Relaxed structures: SrSnO2

In SrSnO2, a fraction x of the Sr atoms was replaced by Ba. Every composition used one cell of 8 atoms with 2 of these sites, and the atoms and the lattice relaxed.

SrSnO2 (Pmmn), relaxed in PBEsol (VASP):
{"group": "Pmmn", "origin": 2, "cell": {"a": 3.691, "b": 6.09, "c": 7.273}, "sites": [["O", "4e", 0.25, 0.0125, 0.1803], ["Sn", "2a", 0.25, 0.25, 0.3664], ["Sr", "2a", 0.25, 0.25, 0.8879]]}

SrSnO2 (Pmmn), relaxed in r2SCAN+D3(BJ) (VASP):
{"group": "Pmmn", "origin": 2, "cell": {"a": 3.703, "b": 6.117, "c": 7.277}, "sites": [["O", "4e", 0.25, 0.0141, 0.1813], ["Sn", "2a", 0.25, 0.25, 0.3663], ["Sr", "2a", 0.25, 0.25, 0.8865]]}

SrSnO2 (Pmmn), relaxed in MS0 (VASP):
{"group": "Pmmn", "origin": 2, "cell": {"a": 3.741, "b": 6.128, "c": 7.467}, "sites": [["O", "4e", 0.25, 0.0138, 0.1769], ["Sn", "2a", 0.25, 0.25, 0.3582], ["Sr", "2a", 0.25, 0.25, 0.8877]]}

SrSnO2 (Pmmn), relaxed in LDA (SIESTA):
{"group": "Pmmn", "origin": 2, "cell": {"a": 3.642, "b": 6.05, "c": 7.08}, "sites": [["O", "4e", 0.25, 0.0106, 0.1828], ["Sn", "2a", 0.25, 0.25, 0.3765], ["Sr", "2a", 0.25, 0.25, 0.8889]]}

BaSrSn2O4 (Pmm2), relaxed in PBEsol (VASP) (doubtful: two programs disagree under PBEsol):
{"group": "Pmm2", "cell": {"a": 3.805, "b": 6.238, "c": 7.381}, "sites": [["Ba", "1a", 0, 0, 0.1181], ["O", "2g", 0, 0.2406, 0.8149], ["O", "2h", 0.5, 0.2727, 0.1808], ["Sn", "1a", 0, 0, 0.6378], ["Sn", "1d", 0.5, 0.5, 0.3674], ["Sr", "1d", 0.5, 0.5, 0.8853]]}

BaSrSn2O4 (Pmm2), relaxed in r2SCAN (VASP) (doubtful: two programs disagree under PBEsol):
{"group": "Pmm2", "cell": {"a": 3.856, "b": 6.289, "c": 7.516}, "sites": [["Ba", "1a", 0, 0, 0.1196], ["O", "2g", 0, 0.2388, 0.817], ["O", "2h", 0.5, 0.2747, 0.1783], ["Sn", "1a", 0, 0, 0.6442], ["Sn", "1d", 0.5, 0.5, 0.3606], ["Sr", "1d", 0.5, 0.5, 0.885]]}

BaSrSn2O4 (Pmm2), relaxed in r2SCAN+D3(BJ) (VASP):
{"group": "Pmm2", "cell": {"a": 3.822, "b": 6.273, "c": 7.41}, "sites": [["Ba", "1a", 0, 0, 0.1196], ["O", "2g", 0, 0.239, 0.8141], ["O", "2h", 0.5, 0.2748, 0.1814], ["Sn", "1a", 0, 0, 0.6388], ["Sn", "1d", 0.5, 0.5, 0.3664], ["Sr", "1d", 0.5, 0.5, 0.8842]]}

BaSrSn2O4 (Pmm2), relaxed in MS0 (VASP):
{"group": "Pmm2", "cell": {"a": 3.853, "b": 6.291, "c": 7.599}, "sites": [["Ba", "1a", 0, 0, 0.1187], ["O", "2g", 0, 0.2384, 0.8193], ["O", "2h", 0.5, 0.274, 0.1766], ["Sn", "1a", 0, 0, 0.6468], ["Sn", "1d", 0.5, 0.5, 0.3571], ["Sr", "1d", 0.5, 0.5, 0.8858]]}

BaSrSn2O4 (Pmm2), relaxed in LDA (SIESTA):
{"group": "Pmm2", "cell": {"a": 3.759, "b": 6.204, "c": 7.201}, "sites": [["Ba", "1a", 0, 0, 0.1169], ["O", "2g", 0, 0.2435, 0.8117], ["O", "2h", 0.5, 0.2719, 0.1835], ["Sn", "1a", 0, 0, 0.6286], ["Sn", "1d", 0.5, 0.5, 0.3779], ["Sr", "1d", 0.5, 0.5, 0.8861]]}

BaSnO2 (Pmmn), relaxed in PBEsol (VASP) (doubtful: two programs disagree under PBEsol):
{"group": "Pmmn", "origin": 2, "cell": {"a": 3.92, "b": 6.36, "c": 7.503}, "sites": [["Ba", "2a", 0.25, 0.25, 0.8794], ["O", "4e", 0.25, 0.0189, 0.1851], ["Sn", "2a", 0.25, 0.25, 0.3626]]}

BaSnO2 (Pmmn), relaxed in r2SCAN (VASP) (doubtful: two programs disagree under PBEsol):
{"group": "Pmmn", "origin": 2, "cell": {"a": 3.981, "b": 6.417, "c": 7.639}, "sites": [["Ba", "2a", 0.25, 0.25, 0.8781], ["O", "4e", 0.25, 0.0212, 0.183], ["Sn", "2a", 0.25, 0.25, 0.3565]]}

BaSnO2 (Pmmn), relaxed in r2SCAN+D3(BJ) (VASP):
{"group": "Pmmn", "origin": 2, "cell": {"a": 3.943, "b": 6.401, "c": 7.544}, "sites": [["Ba", "2a", 0.25, 0.25, 0.878], ["O", "4e", 0.25, 0.0211, 0.1861], ["Sn", "2a", 0.25, 0.25, 0.3619]]}

BaSnO2 (Pmmn), relaxed in MS0 (VASP):
{"group": "Pmmn", "origin": 2, "cell": {"a": 3.995, "b": 6.426, "c": 7.749}, "sites": [["Ba", "2a", 0.25, 0.25, 0.8787], ["O", "4e", 0.25, 0.0206, 0.1782], ["Sn", "2a", 0.25, 0.25, 0.3493]]}

BaSnO2 (Pmmn), relaxed in LDA (SIESTA):
{"group": "Pmmn", "origin": 2, "cell": {"a": 3.878, "b": 6.33, "c": 7.333}, "sites": [["Ba", "2a", 0.25, 0.25, 0.8802], ["O", "4e", 0.25, 0.0172, 0.1882], ["Sn", "2a", 0.25, 0.25, 0.3721]]}
